Computed properties of IrSbTe (Pmn21)

This crystal was derived from IrAsTe (Pmn21) by replacing As by Sb.

Structure relaxed by r2SCAN in the program VASP. Also run on that structure: the hybrid HSE06 (VASP). Relaxed separately: PBEsol (VASP) and the machine-learned potential MACE-MPA-0.

Computing times, on virtual CPUs of a shared Intel Xeon server
Method | k-points | One run
r2SCAN (VASP) | 9×7×6 | 4.4 min on 1 CPU
PBEsol (VASP) | 9×7×6 | 2 min on 1 CPU
HSE06 (VASP) | 8×6×6 | 11 min on 16 CPUs
PBE0-1/3 (VASP) | 4×3×3 | 2.3 min on 16 CPUs
MACE-MPA-0 | n/a | under 1 s on 1 CPU
One run is the wall time to compute the 6-atom cell from scratch, at fixed geometry with those k-points, plus any analysis of its bands, orbitals and charges, which differs between methods. HSE06 (VASP) takes its exact exchange from every second k-point along each axis. Semilocal runs correct the energies, forces and stresses of PBE0-1/3 (VASP) for a coarse k-mesh, and a single run's time leaves them out.

Spin-orbit coupling is left out of the properties listed below, though the crystal holds Ir, Sb and Te.

The crystal is orthorhombic, Pmn21 (No. 31), with a = 4.070 Å, b = 5.319 Å, c = 6.436 Å. Its sites are Sb 2a (0, 0.026, 0.362); Te 2a (0, 0.463, 0.625); Ir 2a (0, 0.247, 0.997).

At 0 K, PBEsol finds no imaginary vibration at the zone centre.

Band gap (eV): r2SCAN gives 0.03, HSE06 gives 0.42, PBEsol gives 0.00
Formation energy (eV/atom): r2SCAN gives −0.497, PBEsol gives −0.418, MACE-MPA-0 gives −0.429
Volume per atom (Å³): r2SCAN gives 23.23, PBEsol gives 22.81, MACE-MPA-0 gives 23.47
Bulk modulus (GPa): r2SCAN gives 128, PBEsol gives 131, MACE-MPA-0 gives 123
Shear modulus (GPa): r2SCAN gives 77, PBEsol gives 72, MACE-MPA-0 gives 64
Debye temperature from elasticity (K): r2SCAN gives 314, PBEsol gives 304, MACE-MPA-0 gives 287
Highest TO phonon at Γ (cm⁻¹): PBEsol gives 225, MACE-MPA-0 gives 204

PBE0-1/3 typically makes a semiconductor's gap 1.1 eV too wide. The hybrid PBE0-1/3 in the program VASP disagrees on the band gap, giving 1.60 eV. Local-orbital optB88-vdW in the program SIESTA disagrees on the formation energy, giving −0.221 eV/atom.